Trigonal SbNiF6 from first principles

This crystal was built from BiNiF6 (R-3) by replacing Bi by Sb.

VASP relaxed the cell in r2SCAN, with PBE PAW potentials (F, Ni, Sb), a 520 eV cutoff, Gaussian smearing of 0.1 eV. That geometry also served for PBEsol+SOC (VASP). A copy was also relaxed with PBEsol (GPAW) and the machine-learned potential SevenNet-0.

Computing times, on virtual CPUs of a shared Intel Xeon server
Method | k-points | One run
r2SCAN (VASP) | 9×9×9 | not given
PBEsol (GPAW) | 9×9×9 | 2.8 min on 8 CPUs
PBEsol+SOC (VASP) | 9×9×9 | not given
TASK (VASP) | 9×9×9 | not given
HSE06 (VASP) | 5×5×5 | not given
SevenNet-0 | n/a | under 1 s on 1 CPU
PBEsol+DMFT (w2dynamics) | 8×8×8 | not given
One run is the wall time to compute the 8-atom cell from scratch, at fixed geometry with those k-points, plus any analysis of its bands, orbitals and charges, which differs between methods. DMFT's k-points and times are for primitive cells, which can have fewer atoms, and one run covers its bands and all the iterations of its loop.

A machine-learned potential finds that this structure, once disturbed, distorts and gains at least 10 meV per atom. r2SCAN tends to overstate a metal's moments. r2SCAN often misses the gap of magnetic compounds like this one. The density of states is a broadened average over interpolated bands, and can be 20% or more from the value at the Fermi level itself. The spins were started parallel, and another order may lie lower.

The crystal is trigonal (R-3). Its primitive cell in fractional coordinates:
a, b, c = 5.563, 5.563, 5.563 Å; α, β, γ = 55.95°, 55.95°, 55.95°
F 0.1323 0.373 0.7465
F 0.8677 0.627 0.2535
F 0.373 0.7465 0.1323
F 0.627 0.2535 0.8677
F 0.7465 0.1323 0.373
F 0.2535 0.8677 0.627
Ni 0.5 0.5 0.5
Sb 0 0 0

Formation energy (eV/atom): r2SCAN gives −2.318, PBEsol gives −1.989
Spin moment per atom (μB): r2SCAN gives 0.14, PBEsol gives 0.15, PBEsol+SOC gives 0.15
Volume per atom (Å³): r2SCAN gives 13.79, PBEsol gives 15.00, SevenNet-0 gives 14.36
Bulk modulus (GPa): SevenNet-0 gives 17
Density of states at E_F (states/eV per atom): r2SCAN gives 0.20, PBEsol gives 0.26, PBEsol+SOC gives 0.29

It has no band gap in r2SCAN, and the states at the Fermi level are mainly F p and Sb s. Dynamical mean-field theory (PBEsol+DMFT in w2dynamics; U = 8.9 eV and J = 0.93 eV on Ni d; a static U of 12 eV on F p and 2 eV on Sb p) describes the paramagnet at 600 K. Such results depend on U and J, and some true Mott insulators stay metals. The paramagnet is a bad metal with frozen moments, and no quasiparticles at the Fermi level. It has unscreened d moments of up to 1.9 μB.

At 0 K, SevenNet-0 finds no imaginary vibration in a supercell of 64 atoms.